Crystal record: Nb3PtS6Se2 (P3m1)

Nb3PtS6Se2 was derived from Sn3PtS6Se2 (P3m1; itself made from SnS2 by substitution) by replacing Sn by Zr, then replacing Zr by Nb.

How was it computed?
We optimised the atoms and lattice with plane-wave r2SCAN+rVV10 in VASP, keeping the symmetry. We then ran the hybrid HSE06 (VASP) and HLE17 (VASP) on the result.

Computing times, on virtual CPUs of a shared Intel Xeon server
Method | k-points | One run
r2SCAN+rVV10 (VASP) | 10×10×2 | 4.9 min on 8 CPUs
HLE17 (VASP) | 10×10×2 | 14 min on 2 CPUs
HSE06 (VASP) | 10×10×2 | 31 min on 16 CPUs
One run is the wall time to compute the 12-atom cell from scratch, at fixed geometry with those k-points, plus any analysis of its bands, orbitals and charges, which differs between methods. HSE06 (VASP) takes its exact exchange from every second k-point along each axis.

The formation energy's elemental references include the S8 molecule. HSE06 tends to make a metal's bands too wide and its moments too large, so a GGA is often nearer to measurement. HLE17 is the meta-GGA TPSS with its exchange raised by a quarter and its correlation halved, for band gaps. The density of states is a broadened average over interpolated bands, and can be 20% or more from the value at the Fermi level itself.

Where are the atoms?
The crystal is trigonal (P3m1). Its primitive cell in fractional coordinates:
a, b, c = 3.449, 3.449, 23.801 Å; α, β, γ = 90°, 90°, 120°
S 0.3333 0.6667 0.0008
S 0.3333 0.6667 0.244
S 0 0 0.8793
S 0.6667 0.3333 0.6297
S 0.3333 0.6667 0.5039
S 0.3333 0.6667 0.7536
Se 0 0 0.3767
Se 0.6667 0.3333 0.1167
Nb 0.6667 0.3333 0.3061
Nb 0.6667 0.3333 0.8166
Nb 0 0 0.5669
Pt 0 0 0.0556

What does the calculation predict?
Property | Method and value
Formation energy (eV/atom) | r2SCAN+rVV10 gives −0.996
Volume per atom (Å³) | r2SCAN+rVV10 gives 20.43
Density of states within 0.4 eV of E_F (states/eV per atom) | r2SCAN+rVV10 gives 0.43, HSE06 gives 0.35, HLE17 gives 0.49

It has no band gap in r2SCAN+rVV10, and the states at the Fermi level are mainly Nb d. It has none in HSE06 either.